Relaxed structures: In2CuGa3O6

Biaxial strain was applied to In2CuGa3O6 in the (001) plane. Positive strain is tensile. Indices refer to the conventional cell of the ordered crystal (C2/m). On the hexagonal axes of the simpler crystal in which Cu and In aren't told apart, (001) is of the type {0001}. The atoms and the rest of the lattice relaxed, so that the only stress is the imposed one.

In2CuGa3O6 (C2/m), -3% biaxial strain in the (001) plane, relaxed in r2SCAN:
{"group": "C2/m", "cell": {"a": 4.996, "b": 8.628, "c": 6.634, "beta": 104.46}, "sites": [["Cu", "2a", 0, 0, 0], ["Ga", "2d", 0, 0.5, 0.5], ["Ga", "4h", 0, 0.1652, 0.5], ["In", "4g", 0, 0.3326, 0], ["O", "4i", 0.1024, 0, 0.3178], ["O", "8j", 0.1183, 0.3357, 0.3459]]}

In2CuGa3O6 (C2/m), -3% biaxial strain in the (001) plane, relaxed in PBEsol:
{"group": "C2/m", "cell": {"a": 5.003, "b": 8.637, "c": 6.628, "beta": 104.5}, "sites": [["Cu", "2a", 0, 0, 0], ["Ga", "2d", 0, 0.5, 0.5], ["Ga", "4h", 0, 0.1649, 0.5], ["In", "4g", 0, 0.3324, 0], ["O", "4i", 0.1018, 0, 0.3155], ["O", "8j", 0.1183, 0.3358, 0.3455]]}

In2CuGa3O6 (C2/m), -3% biaxial strain in the (001) plane, relaxed in HSE06:
{"group": "C2/m", "cell": {"a": 5.018, "b": 8.657, "c": 6.622, "beta": 104.53}, "sites": [["Cu", "2a", 0, 0, 0], ["Ga", "2d", 0, 0.5, 0.5], ["Ga", "4h", 0, 0.1651, 0.5], ["In", "4g", 0, 0.3322, 0], ["O", "4i", 0.102, 0, 0.3173], ["O", "8j", 0.1189, 0.3359, 0.3468]]}

In2CuGa3O6 (C2/m), -1.5% biaxial strain in the (001) plane, relaxed in r2SCAN:
{"group": "C2/m", "cell": {"a": 5.073, "b": 8.761, "c": 6.606, "beta": 104.72}, "sites": [["Cu", "2a", 0, 0, 0], ["Ga", "2d", 0, 0.5, 0.5], ["Ga", "4h", 0, 0.1652, 0.5], ["In", "4g", 0, 0.3323, 0], ["O", "4i", 0.1018, 0, 0.318], ["O", "8j", 0.1196, 0.3361, 0.3481]]}

In2CuGa3O6 (C2/m), -1.5% biaxial strain in the (001) plane, relaxed in PBEsol:
{"group": "C2/m", "cell": {"a": 5.081, "b": 8.77, "c": 6.598, "beta": 104.75}, "sites": [["Cu", "2a", 0, 0, 0], ["Ga", "2d", 0, 0.5, 0.5], ["Ga", "4h", 0, 0.165, 0.5], ["In", "4g", 0, 0.3321, 0], ["O", "4i", 0.1013, 0, 0.3158], ["O", "8j", 0.1196, 0.3362, 0.3477]]}

In2CuGa3O6 (C2/m), -1.5% biaxial strain in the (001) plane, relaxed in HSE06:
{"group": "C2/m", "cell": {"a": 5.095, "b": 8.791, "c": 6.596, "beta": 104.78}, "sites": [["Cu", "2a", 0, 0, 0], ["Ga", "2d", 0, 0.5, 0.5], ["Ga", "4h", 0, 0.1652, 0.5], ["In", "4g", 0, 0.3317, 0], ["O", "4i", 0.1013, 0, 0.3175], ["O", "8j", 0.1202, 0.3364, 0.349]]}

In2CuGa3O6 (C2/m), +1.5% biaxial strain in the (001) plane, relaxed in r2SCAN:
{"group": "C2/m", "cell": {"a": 5.228, "b": 9.028, "c": 6.55, "beta": 105.23}, "sites": [["Cu", "2a", 0, 0, 0], ["Ga", "2d", 0, 0.5, 0.5], ["Ga", "4h", 0, 0.1653, 0.5], ["In", "4g", 0, 0.3309, 0], ["O", "4i", 0.1, 0, 0.3178], ["O", "8j", 0.1223, 0.3372, 0.3525]]}

In2CuGa3O6 (C2/m), +1.5% biaxial strain in the (001) plane, relaxed in PBEsol:
{"group": "C2/m", "cell": {"a": 5.235, "b": 9.037, "c": 6.539, "beta": 105.26}, "sites": [["Cu", "2a", 0, 0, 0], ["Ga", "2d", 0, 0.5, 0.5], ["Ga", "4h", 0, 0.165, 0.5], ["In", "4g", 0, 0.3305, 0], ["O", "4i", 0.0995, 0, 0.3158], ["O", "8j", 0.1224, 0.3373, 0.3523]]}

In2CuGa3O6 (C2/m), +1.5% biaxial strain in the (001) plane, relaxed in HSE06:
{"group": "C2/m", "cell": {"a": 5.251, "b": 9.059, "c": 6.541, "beta": 105.34}, "sites": [["Cu", "2a", 0, 0, 0], ["Ga", "2d", 0, 0.5, 0.5], ["Ga", "4h", 0, 0.165, 0.5], ["In", "4g", 0, 0.3268, 0], ["O", "4i", 0.0992, 0, 0.3176], ["O", "8j", 0.1229, 0.3376, 0.3534]]}

In2CuGa3O6 (C2/m), +3% biaxial strain in the (001) plane, relaxed in r2SCAN:
{"group": "C2/m", "cell": {"a": 5.305, "b": 9.161, "c": 6.521, "beta": 105.51}, "sites": [["Cu", "2a", 0, 0, 0], ["Ga", "2d", 0, 0.5, 0.5], ["Ga", "4h", 0, 0.1651, 0.5], ["In", "4g", 0, 0.3282, 0], ["O", "4i", 0.0986, 0, 0.3175], ["O", "8j", 0.1238, 0.3379, 0.3548]]}

In2CuGa3O6 (C2/m), +3% biaxial strain in the (001) plane, relaxed in PBEsol:
{"group": "C2/m", "cell": {"a": 5.313, "b": 9.171, "c": 6.509, "beta": 105.54}, "sites": [["Cu", "2a", 0, 0, 0], ["Ga", "2d", 0, 0.5, 0.5], ["Ga", "4h", 0, 0.1648, 0.5], ["In", "4g", 0, 0.3279, 0], ["O", "4i", 0.0983, 0, 0.3156], ["O", "8j", 0.1239, 0.338, 0.3547]]}

In2CuGa3O6 (C2/m), +3% biaxial strain in the (001) plane, relaxed in HSE06 (doubtful: this method may have relaxed the cell to another structure than the given one):
{"group": "C2/m", "cell": {"a": 5.328, "b": 9.193, "c": 6.468, "beta": 106.34}, "sites": [["Cu", "2a", 0, 0, 0], ["Ga", "2d", 0, 0.5, 0.5], ["Ga", "4h", 0, 0.1641, 0.5], ["In", "4g", 0, 0.2912, 0], ["O", "4i", 0.0978, 0, 0.3189], ["O", "8j", 0.1222, 0.3392, 0.3522]]}

In2CuGa3O6 (C2/m), +3% biaxial strain in the (001) plane, other dimensions held, relaxed in r2SCAN:
{"group": "C2/m", "cell": {"a": 5.305, "b": 9.161, "c": 6.591, "beta": 105.4}, "sites": [["Cu", "2a", 0, 0, 0], ["Ga", "2d", 0, 0.5, 0.5], ["Ga", "4h", 0, 0.1654, 0.5], ["In", "4g", 0, 0.3303, 0], ["O", "4i", 0.0989, 0, 0.3178], ["O", "8j", 0.1235, 0.3377, 0.3547]]}

In2CuGa3O6 (C2/m), +3% biaxial strain in the (001) plane, other dimensions held, relaxed in PBEsol:
{"group": "C2/m", "cell": {"a": 5.313, "b": 9.171, "c": 6.582, "beta": 105.44}, "sites": [["Cu", "2a", 0, 0, 0], ["Ga", "2d", 0, 0.5, 0.5], ["Ga", "4h", 0, 0.1652, 0.5], ["In", "4g", 0, 0.3296, 0], ["O", "4i", 0.0984, 0, 0.3157], ["O", "8j", 0.1236, 0.3378, 0.3545]]}

In2CuGa3O6 (C2/m), +3% biaxial strain in the (001) plane, other dimensions held, relaxed in HSE06:
{"group": "C2/m", "cell": {"a": 5.328, "b": 9.193, "c": 6.582, "beta": 105.48}, "sites": [["Cu", "2a", 0, 0, 0], ["Ga", "2d", 0, 0.5, 0.5], ["Ga", "4h", 0, 0.1647, 0.5], ["In", "4g", 0, 0.3206, 0], ["O", "4i", 0.0984, 0, 0.3181], ["O", "8j", 0.124, 0.3383, 0.3551]]}
